Relaxed structures: In6AlAs6Sb

In In6AlAs6Sb, one As atom in 18 (site 2 of 6) was replaced by Si or Sn. All runs used one cell of 42 atoms, in which the atoms and the lattice relaxed.

In6AlAs6Sb (Cm), relaxed in r2SCAN (our DFT code):
{"group": "Cm", "cell": {"a": 7.482, "b": 4.315, "c": 24.942, "beta": 95.72}, "sites": [["Al", "2a", 0.3955, 0.5, 0.6866], ["As", "2a", 0.0713, 0.5, 0.714], ["As", "2a", 0.1422, 0, 0.4262], ["As", "2a", 0.2139, 0.5, 0.1417], ["As", "2a", 0.2858, 0, 0.8572], ["As", "2a", 0.4281, 0, 0.284], ["As", "2a", 0.4999, 0.5, 0.9995], ["In", "2a", 0.0353, 0, 0.106], ["In", "2a", 0.1071, 0.5, 0.8216], ["In", "2a", 0.1769, 0, 0.5318], ["In", "2a", 0.2494, 0.5, 0.2482], ["In", "2a", 0.3213, 0, 0.9639], ["In", "2a", 0.4634, 0, 0.3903], ["Sb", "2a", 0.3598, 0.5, 0.579]]}

In6AlAs6Sb (Cm), relaxed in PBEsol (our DFT code):
{"group": "Cm", "cell": {"a": 7.452, "b": 4.301, "c": 24.841, "beta": 95.74}, "sites": [["Al", "2a", 0.3955, 0.5, 0.6868], ["As", "2a", 0.0713, 0.5, 0.7139], ["As", "2a", 0.1421, 0, 0.4262], ["As", "2a", 0.2139, 0.5, 0.1417], ["As", "2a", 0.2858, 0, 0.8572], ["As", "2a", 0.428, 0, 0.284], ["As", "2a", 0.4999, 0.5, 0.9994], ["In", "2a", 0.0353, 0, 0.106], ["In", "2a", 0.1072, 0.5, 0.8215], ["In", "2a", 0.1772, 0, 0.5318], ["In", "2a", 0.2494, 0.5, 0.2482], ["In", "2a", 0.3213, 0, 0.9639], ["In", "2a", 0.4634, 0, 0.3904], ["Sb", "2a", 0.3598, 0.5, 0.579]]}

In6AlAs6Sb (Cm), relaxed in BEEF-vdW (VASP):
{"group": "Cm", "cell": {"a": 7.632, "b": 4.391, "c": 25.411, "beta": 95.69}, "sites": [["Al", "2a", 0.3954, 0.5, 0.6862], ["As", "2a", 0, 0, 0.9993], ["As", "2a", 0.0711, 0.5, 0.7134], ["As", "2a", 0.1428, 0, 0.4267], ["As", "2a", 0.2141, 0.5, 0.1418], ["As", "2a", 0.2859, 0, 0.8569], ["As", "2a", 0.4284, 0, 0.2843], ["In", "2a", 0.0352, 0, 0.106], ["In", "2a", 0.1069, 0.5, 0.8211], ["In", "2a", 0.1759, 0, 0.5324], ["In", "2a", 0.2494, 0.5, 0.2483], ["In", "2a", 0.3211, 0, 0.9636], ["In", "2a", 0.4637, 0, 0.3907], ["Sb", "2a", 0.3601, 0.5, 0.5792]]}

Si substituting for As (site 2 of 6) in In6AlAs6Sb (Cm), 1 in 18, relaxed in r2SCAN (our DFT code):
42
Lattice="6.4561 -3.7274 0.0022 6.4556 3.7267 0.0011 -2.1459 1.2389 24.8525" pbc="T T T"
In -0.002 0.001 2.618
In 4.31 0.001 2.62
In 8.61 -0.006 2.621
As 4.303 -2.484 3.523
As 2.153 1.237 3.522
As 6.461 1.243 3.523
In 4.306 -2.486 6.153
In 2.154 1.24 6.152
In 6.459 1.242 6.153
As 2.155 -1.244 7.057
As 6.458 -1.243 7.055
As 4.305 2.483 7.054
In 2.156 -1.245 9.688
In 6.458 -1.242 9.686
In 4.304 2.482 9.685
As 0.001 -0.001 10.583
As 4.306 -0.001 10.592
As 8.61 -0.002 10.593
In 0.003 -0.002 13.197
In 4.307 -0.002 13.209
In 8.611 -0.003 13.211
Sb 4.31 -2.488 14.407
Sb 2.151 1.239 14.405
Sb 6.459 1.245 14.407
Al 4.312 -2.489 17.1
Al 2.151 1.238 17.098
Al 6.459 1.245 17.099
As 2.164 -1.249 17.762
As 6.459 -1.234 17.762
As 4.298 2.477 17.761
In 6.461 -1.308 20.461
In 2.103 -1.214 20.461
In 4.363 2.513 20.46
Si 0.004 -0.002 21.316
As 4.309 -0.003 21.293
As 8.612 -0.003 21.294
In 0.008 -0.005 23.882
In 4.311 -0.004 23.941
In 8.614 -0.005 23.942
As -2.139 1.235 24.842
As 2.153 1.235 24.844
As 6.463 1.245 24.845

Si substituting for As (site 2 of 6) in In6AlAs6Sb (Cm), 1 in 18, relaxed in PBEsol (our DFT code):
42
Lattice="6.4407 -3.7185 0.0056 6.4401 3.7175 0.0028 -2.1307 1.2301 24.7235" pbc="T T T"
In 0 0 2.604
In 4.301 0 2.609
In 8.591 -0.008 2.612
As 4.294 -2.479 3.502
As 2.15 1.233 3.5
As 6.447 1.239 3.502
In 4.299 -2.482 6.127
In 2.152 1.235 6.125
In 6.447 1.237 6.127
As 2.153 -1.243 7.02
As 6.446 -1.242 7.019
As 4.298 2.475 7.017
In 2.155 -1.244 9.645
In 6.447 -1.241 9.645
In 4.297 2.474 9.642
As 0.005 -0.003 10.526
As 4.3 -0.003 10.539
As 8.593 -0.004 10.542
In 0.009 -0.005 13.132
In 4.303 -0.006 13.148
In 8.597 -0.006 13.151
Sb 4.305 -2.486 14.341
Sb 2.151 1.232 14.337
Sb 6.448 1.239 14.34
Al 4.31 -2.488 17.024
Al 2.151 1.23 17.02
Al 6.45 1.239 17.023
As 2.166 -1.25 17.671
As 6.451 -1.235 17.673
As 4.294 2.467 17.67
In 6.453 -1.309 20.356
In 2.108 -1.217 20.355
In 4.36 2.502 20.353
Si 0.012 -0.007 21.201
As 4.306 -0.007 21.177
As 8.599 -0.008 21.18
In 0.019 -0.011 23.761
In 4.311 -0.01 23.814
In 8.604 -0.011 23.817
As -2.123 1.226 24.705
As 2.157 1.226 24.71
As 6.457 1.237 24.713

Si substituting for As (site 2 of 6) in In6AlAs6Sb (Cm), 1 in 18, relaxed in BEEF-vdW (VASP):
42
Lattice="6.5844 -3.8015 0.005 6.584 3.8007 0.0025 -2.1805 1.2589 25.2887" pbc="T T T"
In 0.001 -0.001 2.661
In 4.395 -0.001 2.666
In 8.782 -0.005 2.668
As 4.391 -2.535 3.583
As 2.197 1.263 3.58
As 6.589 1.266 3.583
In 4.394 -2.537 6.27
In 2.199 1.263 6.267
In 6.589 1.265 6.269
As 2.199 -1.27 7.185
As 6.589 -1.269 7.185
As 4.393 2.531 7.183
In 2.201 -1.271 9.871
In 6.589 -1.269 9.872
In 4.393 2.53 9.869
As 0.004 -0.002 10.78
As 4.394 -0.003 10.79
As 8.784 -0.003 10.792
In 0.008 -0.004 13.447
In 4.398 -0.005 13.459
In 8.787 -0.005 13.462
Sb 4.399 -2.54 14.673
Sb 2.198 1.261 14.669
Sb 6.591 1.266 14.672
Al 4.403 -2.542 17.402
Al 2.199 1.26 17.399
Al 6.592 1.266 17.401
As 2.211 -1.276 18.066
As 6.593 -1.263 18.069
As 4.39 2.524 18.066
In 6.596 -1.346 20.818
In 2.146 -1.239 20.816
In 4.464 2.563 20.815
Si 0.011 -0.006 21.679
As 4.401 -0.007 21.654
As 8.79 -0.007 21.657
In 0.017 -0.01 24.288
In 4.405 -0.008 24.354
In 8.794 -0.01 24.356
As -2.171 1.254 25.266
As 2.202 1.254 25.271
As 6.599 1.267 25.273

Sn substituting for As (site 2 of 6) in In6AlAs6Sb (Cm), 1 in 18, relaxed in r2SCAN (our DFT code):
42
Lattice="6.4842 -3.7436 0.0049 6.4843 3.7438 0.0025 -2.1473 1.2397 24.9572" pbc="T T T"
As 6.473 -3.737 0.048
As 4.343 0.008 0.052
As 8.649 -0.021 0.054
In -0.013 0.008 2.677
In 4.347 0.008 2.684
In 8.651 -0.025 2.687
As 4.315 -2.491 3.573
As 2.165 1.228 3.572
As 6.503 1.254 3.574
In 4.326 -2.497 6.205
In 2.166 1.239 6.203
In 6.494 1.249 6.206
As 2.168 -1.252 7.105
As 6.489 -1.249 7.095
As 4.326 2.492 7.092
In 2.172 -1.254 9.735
In 6.489 -1.244 9.727
In 4.322 2.49 9.725
As 0.003 -0.002 10.6
As 4.329 -0.002 10.633
As 8.65 -0.004 10.635
In 0.004 -0.002 13.21
In 4.33 -0.003 13.253
In 8.651 -0.004 13.255
Sb 4.339 -2.505 14.431
Sb 2.153 1.237 14.427
Sb 6.49 1.261 14.429
Al 4.334 -2.502 17.121
Al 2.159 1.242 17.116
Al 6.488 1.253 17.119
As 2.187 -1.263 17.776
As 6.489 -1.223 17.776
As 4.304 2.48 17.774
In 2.243 -1.295 20.47
In 6.497 -1.18 20.47
In 4.27 2.451 20.467
Sn 0.009 -0.005 21.415
As 4.332 -0.006 21.405
As 8.655 -0.005 21.408
In 4.34 -0.01 24.079
In 8.663 -0.01 24.081
In 0.023 -0.013 24.16

Sn substituting for As (site 2 of 6) in In6AlAs6Sb (Cm), 1 in 18, relaxed in PBEsol (our DFT code):
42
Lattice="6.4677 -3.7341 0.0058 6.4673 3.7334 0.0029 -2.1393 1.2351 24.8304" pbc="T T T"
As 6.456 -3.727 0.04
As 4.33 0.008 0.044
As 8.625 -0.02 0.047
In -0.014 0.008 2.663
In 4.334 0.008 2.672
In 8.627 -0.024 2.675
As 2.158 1.226 3.549
As 4.303 -2.484 3.55
As 6.485 1.251 3.551
In 4.315 -2.491 6.178
In 2.16 1.236 6.175
In 6.477 1.245 6.178
As 2.163 -1.249 7.067
As 6.473 -1.246 7.057
As 4.315 2.485 7.054
In 2.17 -1.253 9.692
In 6.474 -1.241 9.684
In 4.311 2.481 9.681
As 0.005 -0.003 10.541
As 4.32 -0.003 10.58
As 8.63 -0.006 10.583
In 0.007 -0.004 13.143
In 4.322 -0.005 13.192
In 8.632 -0.007 13.195
Sb 4.332 -2.501 14.362
Sb 2.149 1.23 14.357
Sb 6.476 1.257 14.36
Al 4.328 -2.499 17.045
Al 2.155 1.236 17.04
Al 6.475 1.25 17.043
As 2.184 -1.261 17.688
As 6.475 -1.223 17.687
As 4.297 2.471 17.685
In 2.242 -1.295 20.366
In 6.481 -1.174 20.364
In 4.257 2.442 20.361
Sn 0.011 -0.007 21.299
As 4.324 -0.006 21.292
As 8.635 -0.008 21.295
In 0.024 -0.014 24.042
In 4.33 -0.01 23.952
In 8.641 -0.012 23.955

Sn substituting for As (site 2 of 6) in In6AlAs6Sb (Cm), 1 in 18, relaxed in BEEF-vdW (VASP):
42
Lattice="6.6101 -3.8163 0.0128 6.6112 3.8182 0.0064 -2.1665 1.2508 25.4617" pbc="T T T"
As 6.603 -3.812 0.055
As 4.433 0.009 0.063
As 8.82 -0.026 0.069
In -0.007 0.004 2.735
In 4.441 0.006 2.752
In 8.826 -0.031 2.758
As 4.405 -2.543 3.654
As 2.214 1.247 3.651
As 6.638 1.277 3.657
In 4.419 -2.551 6.343
In 2.215 1.259 6.338
In 6.628 1.27 6.344
As 4.417 2.537 7.244
As 2.217 -1.28 7.258
As 6.622 -1.276 7.251
In 2.221 -1.283 9.942
In 6.624 -1.273 9.938
In 4.415 2.535 9.931
As 0.009 -0.005 10.825
As 4.42 -0.005 10.859
As 8.826 -0.007 10.865
In 0.013 -0.008 13.487
In 4.424 -0.008 13.53
In 8.83 -0.009 13.537
Sb 4.429 -2.557 14.732
Sb 2.204 1.257 14.721
Sb 6.625 1.281 14.728
Al 2.213 1.264 17.447
Al 4.427 -2.556 17.459
Al 6.623 1.27 17.454
As 2.234 -1.29 18.125
As 6.625 -1.253 18.127
As 4.399 2.524 18.121
In 2.315 -1.336 20.87
In 6.644 -1.218 20.87
In 4.378 2.49 20.864
As 4.434 -0.014 21.837
As 8.841 -0.015 21.843
Sn 0.026 -0.015 21.862
In 4.45 -0.024 24.572
In 8.857 -0.024 24.578
In 0.057 -0.033 24.668

Sn substituting for As (site 2 of 6) in In6AlAs6Sb (Cm), 1 in 18, relaxed in HSE06 (our DFT code):
42
Lattice="6.4845 -3.7438 0.0004 6.4833 3.7417 0.0002 -2.1605 1.2473 24.9436" pbc="T T T"
As 6.467 -3.734 0.054
As 4.338 0.011 0.053
As 8.643 -0.02 0.053
In -0.019 0.011 2.688
In 4.342 0.011 2.688
In 8.645 -0.024 2.688
As 4.31 -2.488 3.576
As 2.161 1.231 3.577
As 6.498 1.255 3.577
In 4.32 -2.494 6.211
In 2.161 1.242 6.212
In 6.488 1.249 6.212
As 2.164 -1.249 7.108
As 6.485 -1.248 7.096
As 4.322 2.493 7.096
In 2.167 -1.251 9.743
In 6.485 -1.244 9.734
In 4.319 2.491 9.734
As 0.001 0 10.607
As 4.326 -0.001 10.631
As 8.647 -0.004 10.631
In -0.005 0.003 13.224
In 4.321 0.002 13.258
In 8.642 -0.001 13.258
Sb 4.336 -2.504 14.4
Sb 2.155 1.238 14.399
Sb 6.489 1.257 14.399
Al 4.331 -2.5 17.072
Al 2.154 1.246 17.069
Al 6.481 1.253 17.069
As 2.181 -1.259 17.743
As 4.299 2.481 17.75
As 6.484 -1.222 17.75
In 2.233 -1.289 20.417
In 6.497 -1.174 20.429
In 4.264 2.446 20.429
Sn -0.003 0.002 21.414
As 4.315 -0.008 21.389
As 8.648 0.008 21.39
In 4.32 -0.001 24.067
In 8.644 0.001 24.067
In 0 0 24.156
